Relaxed structures: Pt5S8Se2

A uniaxial stress strained Pt5S8Se2 along [1-100]. Positive strain is tensile. The atoms and the rest of the lattice relaxed, so that the only stress is the imposed one.

Pt5S8Se2 (P-3m1), relaxed in rev-vdW-DF2 (Quantum ESPRESSO):
{"group": "P-3m1", "cell": {"a": 3.621, "c": 24.602}, "sites": [["Pt", "1a", 0, 0, 0], ["Pt", "2c", 0, 0, 0.2086], ["Pt", "2c", 0, 0, 0.4028], ["S", "2d", "1/3", "2/3", 0.2575], ["S", "2d", "1/3", "2/3", 0.4517], ["S", "2d", "1/3", "2/3", 0.6461], ["S", "2d", "1/3", "2/3", 0.8405], ["Se", "2d", "1/3", "2/3", 0.0559]]}

Pt5S8Se2 (P-3m1), +1% uniaxial strain along [1-100], relaxed in HSE06+D3 (VASP):
{"group": "C2/m", "cell": {"a": 6.234, "b": 3.555, "c": 25.88, "beta": 90.41}, "sites": [["Pt", "2a", 0, 0, 0], ["Pt", "4i", 0.0001, 0, 0.4029], ["Pt", "4i", 0.0001, 0, 0.2087], ["S", "4i", 0.1664, 0.5, 0.7456], ["S", "4i", 0.1664, 0.5, 0.5514], ["S", "4i", 0.1666, 0.5, 0.3572], ["S", "4i", 0.1666, 0.5, 0.1629], ["Se", "4i", 0.1666, 0.5, 0.9476]]}

Pt5S8Se2 (P-3m1), +1% uniaxial strain along [1-100], relaxed in rev-vdW-DF2 (Quantum ESPRESSO):
{"group": "C2/m", "cell": {"a": 6.335, "b": 3.612, "c": 24.427, "beta": 90.41}, "sites": [["Pt", "2a", 0, 0, 0], ["Pt", "4i", 0.0002, 0, 0.5973], ["Pt", "4i", 0.0006, 0, 0.7917], ["S", "4i", 0.1659, 0.5, 0.1591], ["S", "4i", 0.1662, 0.5, 0.3537], ["S", "4i", 0.1666, 0.5, 0.5484], ["S", "4i", 0.167, 0.5, 0.7427], ["Se", "4i", 0.1666, 0.5, 0.944]]}

Pt5S8Se2 (P-3m1), +1% uniaxial strain along [1-100], relaxed in r2SCAN+D3(BJ) (VASP):
{"group": "C2/m", "cell": {"a": 6.27, "b": 3.575, "c": 25.426, "beta": 90.42}, "sites": [["Pt", "2a", 0, 0, 0], ["Pt", "4i", 0, 0, 0.5971], ["Pt", "4i", 0.0002, 0, 0.7913], ["S", "4i", 0.1662, 0.5, 0.1615], ["S", "4i", 0.1664, 0.5, 0.3558], ["S", "4i", 0.1664, 0.5, 0.55], ["S", "4i", 0.1666, 0.5, 0.7442], ["Se", "4i", 0.1666, 0.5, 0.9462]]}

Pt5S8Se2 (P-3m1), +2% uniaxial strain along [1-100], relaxed in HSE06+D3 (VASP):
{"group": "C2/m", "cell": {"a": 6.296, "b": 3.548, "c": 25.626, "beta": 90.75}, "sites": [["Pt", "2a", 0, 0, 0], ["Pt", "4i", 0.0001, 0, 0.5971], ["Pt", "4i", 0.0001, 0, 0.7913], ["S", "4i", 0.1663, 0.5, 0.1627], ["S", "4i", 0.1664, 0.5, 0.357], ["S", "4i", 0.1665, 0.5, 0.5512], ["S", "4i", 0.1666, 0.5, 0.7454], ["Se", "4i", 0.1668, 0.5, 0.9474]]}

Pt5S8Se2 (P-3m1), +2% uniaxial strain along [1-100], relaxed in rev-vdW-DF2 (Quantum ESPRESSO):
{"group": "C2/m", "cell": {"a": 6.398, "b": 3.602, "c": 24.258, "beta": 90.79}, "sites": [["Pt", "2a", 0, 0, 0], ["Pt", "4i", 0.0002, 0, 0.5974], ["Pt", "4i", 0.0009, 0, 0.7921], ["S", "4i", 0.1654, 0.5, 0.1587], ["S", "4i", 0.166, 0.5, 0.3535], ["S", "4i", 0.1664, 0.5, 0.5484], ["S", "4i", 0.167, 0.5, 0.743], ["Se", "4i", 0.1667, 0.5, 0.9439]]}

Pt5S8Se2 (P-3m1), +2% uniaxial strain along [1-100], relaxed in r2SCAN+D3(BJ) (VASP):
{"group": "C2/m", "cell": {"a": 6.332, "b": 3.567, "c": 25.21, "beta": 90.77}, "sites": [["Pt", "2a", 0, 0, 0], ["Pt", "4i", 0, 0, 0.5971], ["Pt", "4i", 0.0001, 0, 0.2088], ["S", "4i", 0.1662, 0.5, 0.744], ["S", "4i", 0.1663, 0.5, 0.3557], ["S", "4i", 0.1663, 0.5, 0.5499], ["S", "4i", 0.1664, 0.5, 0.1614], ["Se", "4i", 0.1667, 0.5, 0.946]]}

Pt5S8Se2 (P-3m1), +3% uniaxial strain along [1-100], relaxed in HSE06+D3 (VASP):
{"group": "C2/m", "cell": {"a": 6.358, "b": 3.541, "c": 25.352, "beta": 91.1}, "sites": [["Pt", "2a", 0, 0, 0], ["Pt", "4i", 0.0003, 0, 0.5973], ["Pt", "4i", 0.0011, 0, 0.7918], ["S", "4i", 0.1653, 0.5, 0.162], ["S", "4i", 0.166, 0.5, 0.3566], ["S", "4i", 0.1666, 0.5, 0.5512], ["S", "4i", 0.1674, 0.5, 0.7457], ["Se", "4i", 0.1668, 0.5, 0.9472]]}

Pt5S8Se2 (P-3m1), +3% uniaxial strain along [1-100], relaxed in rev-vdW-DF2 (Quantum ESPRESSO):
{"group": "C2/m", "cell": {"a": 6.46, "b": 3.595, "c": 23.993, "beta": 91.11}, "sites": [["Pt", "2a", 0, 0, 0], ["Pt", "4i", 0.0004, 0, 0.5976], ["Pt", "4i", 0.0012, 0, 0.7925], ["S", "4i", 0.1648, 0.5, 0.158], ["S", "4i", 0.1656, 0.5, 0.3531], ["S", "4i", 0.1663, 0.5, 0.5483], ["S", "4i", 0.1671, 0.5, 0.7431], ["Se", "4i", 0.1667, 0.5, 0.9436]]}

Pt5S8Se2 (P-3m1), +3% uniaxial strain along [1-100], relaxed in r2SCAN+D3(BJ) (VASP):
{"group": "C2/m", "cell": {"a": 6.394, "b": 3.558, "c": 25.019, "beta": 91.16}, "sites": [["Pt", "2a", 0, 0, 0], ["Pt", "4i", 0.0003, 0, 0.5973], ["Pt", "4i", 0.001, 0, 0.7917], ["S", "4i", 0.165, 0.5, 0.1609], ["S", "4i", 0.1657, 0.5, 0.3554], ["S", "4i", 0.1663, 0.5, 0.55], ["S", "4i", 0.167, 0.5, 0.7444], ["Se", "4i", 0.1666, 0.5, 0.9459]]}

Pt5S8Se2 (P-3m1), +3% uniaxial strain along [1-100], other dimensions held, relaxed in HSE06+D3 (VASP):
{"group": "C2/m", "cell": {"a": 6.357, "b": 3.564, "c": 26.112, "beta": 90.0}, "sites": [["Pt", "2a", 0, 0, 0], ["Pt", "4i", 0, 0, 0.4029], ["Pt", "4i", 0.0012, 0, 0.2086], ["S", "4i", 0.1679, 0.5, 0.7468], ["S", "4i", 0.169, 0.5, 0.5525], ["S", "4i", 0.1691, 0.5, 0.3583], ["S", "4i", 0.1703, 0.5, 0.1639], ["Se", "4i", 0.17, 0.5, 0.9488]]}

Pt5S8Se2 (P-3m1), +3% uniaxial strain along [1-100], other dimensions held, relaxed in rev-vdW-DF2 (Quantum ESPRESSO):
{"group": "C2/m", "cell": {"a": 6.46, "b": 3.621, "c": 24.605, "beta": 90.0}, "sites": [["Pt", "2a", 0, 0, 0], ["Pt", "4i", 0.0002, 0, 0.5973], ["Pt", "4i", 0.0003, 0, 0.2084], ["S", "4i", 0.1682, 0.5, 0.7436], ["S", "4i", 0.1683, 0.5, 0.3548], ["S", "4i", 0.1687, 0.5, 0.5494], ["S", "4i", 0.1689, 0.5, 0.1604], ["Se", "4i", 0.1696, 0.5, 0.9451]]}

Pt5S8Se2 (P-3m1), +3% uniaxial strain along [1-100], other dimensions held, relaxed in r2SCAN+D3(BJ) (VASP):
{"group": "C2/m", "cell": {"a": 6.394, "b": 3.584, "c": 25.636, "beta": 90.0}, "sites": [["Pt", "2a", 0, 0, 0], ["Pt", "4i", 0.0004, 0, 0.403], ["Pt", "4i", 0.0012, 0, 0.2088], ["S", "4i", 0.1675, 0.5, 0.7452], ["S", "4i", 0.1683, 0.5, 0.551], ["S", "4i", 0.1692, 0.5, 0.357], ["S", "4i", 0.17, 0.5, 0.1627], ["Se", "4i", 0.1697, 0.5, 0.9474]]}
